Computed properties of LiCuGa2SeS3 (Cm)

LiCuGa2SeS3 was derived from LiCuGa2Se4 (I-42m) by replacing 75% of the Se by S in an ordered pattern.

Method
HSE06: hybrid DFT (our DFT code), gave the structure
r2SCAN: meta-GGA DFT (our DFT code), relaxed for itself
PET-OMat-S: machine-learned potential, relaxed for itself

Computing times, on virtual CPUs of a shared Intel Xeon server
Method | k-points | One run
HSE06 (our DFT code) | 3×3×3 | 2 min on 1 CPU
r2SCAN (our DFT code) | 7×7×7 | 3.1 min on 2 CPUs
r2SCAN+D3(BJ)-ATM (our DFT code) | 7×7×7 | 2.9 min on 1 CPU
TM (VASP) | 7×7×7 | not given
DD-r2SCANH (our DFT code) | 4×4×4 | 2.3 min on 2 CPUs
PET-OMat-S | n/a | under 1 s on 1 CPU
One run is the wall time to compute the 8-atom cell from scratch, at fixed geometry with those k-points, plus any analysis of its bands, orbitals and charges, which differs between methods. One run of DD-r2SCANH (our DFT code) leaves out the run for its permittivity. Semilocal runs correct the energies, forces and stresses of HSE06 (our DFT code) for a coarse k-mesh, and a single run's time leaves them out.

The formation energy's elemental references include the S8 molecule. The HSE06 k-mesh is coarse, which can put its gap about 0.05 eV off.

Structure
The crystal is monoclinic (Cm). Its primitive cell in extended XYZ format, in Å:
8
Lattice="-2.66 5.6518 -2.6968 2.6968 5.6518 2.66 2.6276 -5.6337 -2.6276" pbc="T T T"
Li 0.091 -0.051 -0.091
Cu 2.573 -0.033 -2.573
Ga 2.644 2.867 -0.014
Ga 0.014 2.867 -2.644
S 3.945 -1.421 -1.313
S 1.35 1.518 -1.35
S 1.313 -1.421 -3.945
Se 1.337 7.068 -1.337

Li has 3 S at 2.37 to 2.38 and 1 Se at 2.47 Å; Ga has 3 S at 2.30 to 2.31 and 1 Se at 2.41 Å; Cu has 3 S at 2.32 and 1 Se at 2.46 Å.

Properties
Band gap (eV): HSE06 gives 2.15, r2SCAN gives 1.37
Formation energy (eV/atom): HSE06 gives −0.903, r2SCAN gives −0.912, PET-OMat-S gives −0.763
Volume per atom (Å³): HSE06 gives 20.03, r2SCAN gives 19.80, PET-OMat-S gives 20.34
Bulk modulus (GPa): PET-OMat-S gives 57
Harmonic-mean electron mass (m_e): r2SCAN gives 0.217
Shear modulus (GPa): PET-OMat-S gives 29

In HSE06 the gap is direct.

Stability
At 0 K, HSE06 finds no imaginary vibration at the zone centre. Its HSE06 energy of mixing from LiCuGa2Se4 and LiCuGa2S4 in the I-42m structure is +4 meV/atom.